Relaxed structures: La2CdSnO6

Shear strain was applied to La2CdSnO6 between [100] and [010]. The strain is the decrease of the right angle between them, in hundredths of a radian. Indices refer to the conventional cell of the ordered crystal (P21/c). Only the atoms relaxed in the strained cells.

La2CdSnO6 (P21/c), +1.2% shear strain between [100] and [010], relaxed in PBEsol (VASP):
{"group": "P-1", "cell": {"a": 5.698, "b": 5.977, "c": 8.297, "alpha": 89.85, "beta": 89.31, "gamma": 90.0}, "sites": [["Cd", "1f", 0.5, 0, 0.5], ["Cd", "1g", 0, 0.5, 0.5], ["La", "2i", 0.0189, 0.0615, 0.7309], ["La", "2i", 0.4832, 0.5607, 0.7302], ["O", "2i", 0.1208, 0.5446, 0.2248], ["O", "2i", 0.1718, 0.8223, 0.5477], ["O", "2i", 0.2104, 0.7863, 0.9259], ["O", "2i", 0.2903, 0.2858, 0.9254], ["O", "2i", 0.3275, 0.3227, 0.5485], ["O", "2i", 0.3781, 0.0451, 0.2258], ["Sn", "1c", 0, 0.5, 0], ["Sn", "1d", 0.5, 0, 0]]}

La2CdSnO6 (P21/c), +2.4% shear strain between [100] and [010], relaxed in PBEsol (VASP):
{"group": "P-1", "cell": {"a": 5.699, "b": 5.977, "c": 8.298, "alpha": 89.85, "beta": 88.62, "gamma": 90.0}, "sites": [["Cd", "1f", 0.5, 0, 0.5], ["Cd", "1g", 0, 0.5, 0.5], ["La", "2i", 0.0199, 0.0619, 0.7313], ["La", "2i", 0.4843, 0.5603, 0.7298], ["O", "2i", 0.1202, 0.5444, 0.2242], ["O", "2i", 0.1714, 0.822, 0.5472], ["O", "2i", 0.2108, 0.7866, 0.9261], ["O", "2i", 0.2906, 0.2854, 0.9251], ["O", "2i", 0.3271, 0.323, 0.5489], ["O", "2i", 0.3773, 0.0455, 0.2264], ["Sn", "1c", 0, 0.5, 0], ["Sn", "1d", 0.5, 0, 0]]}

La2CdSnO6 (P21/c), +3.6% shear strain between [100] and [010], relaxed in PBEsol (VASP):
{"group": "P-1", "cell": {"a": 5.699, "b": 5.977, "c": 8.299, "alpha": 89.85, "beta": 87.94, "gamma": 89.99}, "sites": [["Cd", "1f", 0.5, 0, 0.5], ["Cd", "1g", 0, 0.5, 0.5], ["La", "2i", 0.021, 0.0623, 0.7318], ["La", "2i", 0.4855, 0.5599, 0.7295], ["O", "2i", 0.1197, 0.5441, 0.2236], ["O", "2i", 0.171, 0.8219, 0.5471], ["O", "2i", 0.2111, 0.7869, 0.9264], ["O", "2i", 0.291, 0.2851, 0.9249], ["O", "2i", 0.3267, 0.3232, 0.5494], ["O", "2i", 0.3767, 0.0458, 0.2269], ["Sn", "1c", 0, 0.5, 0], ["Sn", "1d", 0.5, 0, 0]]}
